Crystal record: SnPt4S10 (C2/m)

The starting structure is that of PtS2 (P-3m1), with 1/5 of the Pt replaced by Sn in one ordered arrangement.

Method
We optimised the atoms and lattice with plane-wave r2SCAN+D3(BJ) in VASP, keeping the symmetry. We then ran the hybrid HSE06+D3(BJ) (VASP) on the result. For comparison we relaxed it with rev-vdW-DF2 (VASP).

Computing times, on virtual CPUs of a shared Intel Xeon server
Method | k-points | One run
r2SCAN+D3(BJ) (VASP) | 7×3×7 | not given
r2SCAN+D3(BJ) (GPAW) | 7×3×7 | 28 min on 8 CPUs
rev-vdW-DF2 (VASP) | 7×3×7 | not given
mBJ (VASP) | 7×3×7 | not given
TM (VASP) | 7×3×7 | not given
HSE06+D3(BJ) (VASP) | 4×2×4 | not given
One run is the wall time to compute the 15-atom cell from scratch, at fixed geometry with those k-points, plus any analysis of its bands, orbitals and charges, which differs between methods.

Spin-orbit coupling is left out of the properties listed below, though the crystal holds Pt. The formation energy's elemental references include the S8 molecule.

Structure
The crystal is monoclinic, C2/m (No. 12), with a = 21.368 Å, b = 3.569 Å, c = 8.212 Å, β = 108.4°. Its sites are S 4i (0.5232, 0, 0.216), 4i (0.1206, 0, 0.028), 4i (0.0900, 0, 0.580), 4i (0.2776, 0, 0.169), 4i (0.3202, 0, 0.633); Sn 2d (0, 1/2, 1/2); Pt 4i (0.1013, 0, 0.299), 4i (0.6994, 0, 0.097).

Properties
Band gap (eV): r2SCAN+D3(BJ) gives 1.10, HSE06+D3(BJ) gives 1.61, rev-vdW-DF2 gives 0.66
Formation energy (eV/atom): r2SCAN+D3(BJ) gives −0.527, rev-vdW-DF2 gives −0.493
Volume per atom (Å³): r2SCAN+D3(BJ) gives 19.81, rev-vdW-DF2 gives 19.63
Harmonic-mean electron mass (m_e): r2SCAN+D3(BJ) gives 0.462, rev-vdW-DF2 gives 0.410

In r2SCAN+D3(BJ) the gap is indirect; the valence edge is mainly S p; the conduction edge is mainly Pt d and S p. The tight-binding model GFN1-xTB has no result, as it relaxes the crystal to another structure. The machine-learned potential PET-OMAD-S+D3(BJ) has no result, as it relaxes the crystal to another structure.